Relaxed structures: NdZnAsO

Films of NdZnAsO with (100) faces were cut to different thicknesses. Each has the bulk's composition, and bare surfaces. The in-plane lattice was held at the bulk's, and all atoms relaxed.

NdZnAsO (P4/nmm), spin-polarized, relaxed in PBEsol:
{"group": "P4/nmm", "origin": 2, "cell": {"a": 3.976, "c": 8.757}, "sites": [["As", "2c", 0.25, 0.25, 0.18], ["Nd", "2c", 0.25, 0.25, 0.6315], ["O", "2b", 0.25, 0.75, 0.5], ["Zn", "2a", 0.25, 0.75, 0]]}

The (100) surface of NdZnAsO (P4/nmm), 4.0 Å film, spin-polarized, relaxed in PBEsol:
8
Lattice="3.9759 0 0 0 8.7569 0 0 0 14.988" pbc="T T F"
As 0 1.178 6.036
O 1.988 4.9 6.665
Zn 1.988 8.681 6.665
Nd 0 5.762 7.246
Nd 1.988 2.994 7.742
Zn 0 0.075 8.323
O 0 3.856 8.323
As 1.988 7.579 8.952

The (100) surface of NdZnAsO (P4/nmm), 8.0 Å film, spin-polarized, relaxed in PBEsol:
16
Lattice="3.9759 0 0 0 8.7569 0 0 0 18.964" pbc="T T F"
As 0 1.478 6.384
O 1.988 4.662 6.545
Zn 1.988 0.2 6.695
Nd 0 5.621 6.73
Nd 1.988 3.233 8.359
Zn 0 0.071 8.486
O 0 4.384 8.502
As 1.988 7.171 8.491
As 0 1.585 10.473
O 1.988 4.373 10.462
Zn 1.988 8.686 10.478
Nd 0 5.524 10.605
Nd 1.988 3.136 12.234
Zn 0 8.557 12.269
O 0 4.094 12.419
As 1.988 7.279 12.58
